Relaxed structures: BaSrPt8B2

In BaSrPt8B2, one B atom in 6 was replaced by C or Ga. All runs used one cell of 36 atoms, in which the atoms and the lattice relaxed.

BaSrPt8B2 (P6/mmm), relaxed in HISS:
{"group": "P6/mmm", "cell": {"a": 5.584, "c": 7.468}, "sites": [["B", "2d", "1/3", "2/3", 0.5], ["Ba", "1a", 0, 0, 0], ["Pt", "2c", "1/3", "2/3", 0], ["Pt", "6i", 0, 0.5, 0.3057], ["Sr", "1b", 0, 0, 0.5]]}

BaSrPt8B2 (P6/mmm), relaxed in HSE06:
{"group": "P6/mmm", "cell": {"a": 5.597, "c": 7.484}, "sites": [["B", "2d", "1/3", "2/3", 0.5], ["Ba", "1a", 0, 0, 0], ["Pt", "2c", "1/3", "2/3", 0], ["Pt", "6i", 0, 0.5, 0.3051], ["Sr", "1b", 0, 0, 0.5]]}

C substituting for B in BaSrPt8B2 (P6/mmm), 1 in 6, relaxed in r2SCAN:
{"group": "R32", "cell": {"a": 9.713, "c": 22.435}, "sites": [["B", "6c", 0, 0, 0.3338], ["B", "9d", 0, 0.3362, 0], ["Ba", "9e", 0, 0.6682, 0.5], ["C", "3a", 0, 0, 0], ["Pt", "3b", 0, 0, 0.5], ["Pt", "6c", 0, 0, 0.1662], ["Pt", "9e", 0, 0.338, 0.5], ["Pt", "18f", 0.0002, 0.1663, 0.7323], ["Pt", "18f", 0.0003, 0.1669, 0.3993], ["Pt", "18f", 0.0005, 0.1668, 0.9355], ["Sr", "9d", 0, 0.6652, 0]]}

C substituting for B in BaSrPt8B2 (P6/mmm), 1 in 6, relaxed in PBEsol:
{"group": "R32", "cell": {"a": 9.628, "c": 22.331}, "sites": [["B", "6c", 0, 0, 0.3339], ["B", "9d", 0, 0.3365, 0], ["Ba", "9e", 0, 0.6686, 0.5], ["C", "3a", 0, 0, 0], ["Pt", "3b", 0, 0, 0.5], ["Pt", "6c", 0, 0, 0.1661], ["Pt", "9e", 0, 0.3387, 0.5], ["Pt", "18f", 0.0001, 0.1669, 0.3997], ["Pt", "18f", 0.0004, 0.1664, 0.7326], ["Pt", "18f", 0.0005, 0.1666, 0.9354], ["Sr", "9d", 0, 0.6649, 0]]}

C substituting for B in BaSrPt8B2 (P6/mmm), 1 in 6, relaxed in HSE06:
{"group": "R32", "cell": {"a": 9.698, "c": 22.392}, "sites": [["B", "6c", 0, 0, 0.3337], ["B", "9d", 0, 0.3362, 0], ["Ba", "9e", 0, 0.6679, 0.5], ["C", "3a", 0, 0, 0], ["Pt", "3b", 0, 0, 0.5], ["Pt", "6c", 0, 0, 0.1661], ["Pt", "9e", 0, 0.3372, 0.5], ["Pt", "18f", 0.0001, 0.1668, 0.3987], ["Pt", "18f", 0.0004, 0.1665, 0.7319], ["Pt", "18f", 0.0004, 0.1665, 0.9362], ["Sr", "9d", 0, 0.6648, 0]]}

Ga substituting for B in BaSrPt8B2 (P6/mmm), 1 in 6, relaxed in r2SCAN:
{"group": "R32", "cell": {"a": 9.724, "c": 22.944}, "sites": [["B", "6c", 0, 0, 0.3305], ["B", "9d", 0, 0.3258, 0], ["Ba", "9e", 0, 0.655, 0.5], ["Ga", "3a", 0, 0, 0], ["Pt", "3b", 0, 0, 0.5], ["Pt", "6c", 0, 0, 0.1697], ["Pt", "9e", 0, 0.2973, 0.5], ["Pt", "18f", 0.0009, 0.1752, 0.0758], ["Pt", "18f", 0.001, 0.1667, 0.3957], ["Pt", "18f", 0.0027, 0.1685, 0.2683], ["Sr", "9d", 0, 0.6716, 0]]}

Ga substituting for B in BaSrPt8B2 (P6/mmm), 1 in 6, relaxed in PBEsol:
{"group": "R32", "cell": {"a": 9.635, "c": 22.844}, "sites": [["B", "6c", 0, 0, 0.3307], ["B", "9d", 0, 0.3231, 0], ["Ba", "9e", 0, 0.6557, 0.5], ["Ga", "3a", 0, 0, 0], ["Pt", "3b", 0, 0, 0.5], ["Pt", "6c", 0, 0, 0.1703], ["Pt", "9e", 0, 0.2993, 0.5], ["Pt", "18f", 0.0006, 0.1666, 0.396], ["Pt", "18f", 0.0011, 0.1745, 0.0765], ["Pt", "18f", 0.0025, 0.1689, 0.2682], ["Sr", "9d", 0, 0.6715, 0]]}

Ga substituting for B in BaSrPt8B2 (P6/mmm), 1 in 6, relaxed in HISS:
{"group": "R32", "cell": {"a": 9.681, "c": 22.889}, "sites": [["B", "6c", 0, 0, 0.3309], ["B", "9d", 0, 0.327, 0], ["Ba", "9e", 0, 0.6562, 0.5], ["Ga", "3a", 0, 0, 0], ["Pt", "3b", 0, 0, 0.5], ["Pt", "6c", 0, 0, 0.1695], ["Pt", "9e", 0, 0.3011, 0.5], ["Pt", "18f", 0.0009, 0.1753, 0.0749], ["Pt", "18f", 0.0015, 0.167, 0.3954], ["Pt", "18f", 0.0033, 0.1686, 0.2691], ["Sr", "9d", 0, 0.6717, 0]]}

Ga substituting for B in BaSrPt8B2 (P6/mmm), 1 in 6, relaxed in HSE06:
{"group": "R32", "cell": {"a": 9.704, "c": 22.938}, "sites": [["B", "6c", 0, 0, 0.3306], ["B", "9d", 0, 0.3266, 0], ["Ba", "9e", 0, 0.6555, 0.5], ["Ga", "3a", 0, 0, 0], ["Pt", "3b", 0, 0, 0.5], ["Pt", "6c", 0, 0, 0.1695], ["Pt", "9e", 0, 0.299, 0.5], ["Pt", "18f", 0.001, 0.1755, 0.0753], ["Pt", "18f", 0.0014, 0.1669, 0.3954], ["Pt", "18f", 0.0032, 0.1686, 0.2688], ["Sr", "9d", 0, 0.6717, 0]]}
